Crystal record: Pb3HfZrRuO9 (P3m1)

This crystal was modelled from Pb3Zr2TiO9 (P3m1) by replacing 50% of the Zr by Hf in an ordered pattern, then replacing Ti by Ru.

How was it computed?
Structure relaxed by PBEsol in the program VASP. Relaxed separately: the machine-learned potential MACE-MPA-0.

Computing times, on virtual CPUs of a shared server
Method | k-points | One run
PBEsol (VASP) | 7×7×5 | 2.9 min on 8 CPUs
MACE-MPA-0 | n/a | under 1 s on 1 CPU
One run is the wall time to compute the 15-atom cell from scratch, at fixed geometry with those k-points, plus any analysis of its bands, orbitals and charges, which differs between methods.

The density of states is a broadened average over interpolated bands, and can be 20% or more from the value at the Fermi level itself. PBEsol often misses the gap of magnetic compounds like this one. The spins were started parallel, and another order may lie lower.

Where are the atoms?
The crystal is trigonal (P3m1). Its primitive cell in fractional coordinates:
a, b, c = 5.731, 5.731, 7.11 Å; α, β, γ = 90°, 90°, 120°
O 0.5 0 0.4883
O 0.838 0.6761 0.8251
O 0.1753 0.3507 0.1686
O 0.5 0.5 0.4883
O 0.838 0.162 0.8251
O 0.1753 0.8247 0.1686
O 0 0.5 0.4883
O 0.3239 0.162 0.8251
O 0.6493 0.8247 0.1686
Ru 0.3333 0.6667 0.3366
Hf 0.6667 0.3333 0.6702
Zr 0 0 0.0173
Pb 0.3333 0.6667 0.8792
Pb 0.6667 0.3333 0.2194
Pb 0 0 0.5468

What is known of its stability?
At 0 K, MACE-MPA-0 finds a vibration that is very soft or unstable.

What does the calculation predict?
Method | Formation energy (eV/atom) | Spin moment per atom (μB) | Volume per atom (Å³) | Density of states within 0.4 eV of E_F (states/eV per atom)
PBEsol | −2.086 | 0.13 | 13.48 | 0.23
MACE-MPA-0 | −2.131 | n/a | 14.19 | n/a

It has no band gap in PBEsol, and the states at the Fermi level are mainly Ru d and O p.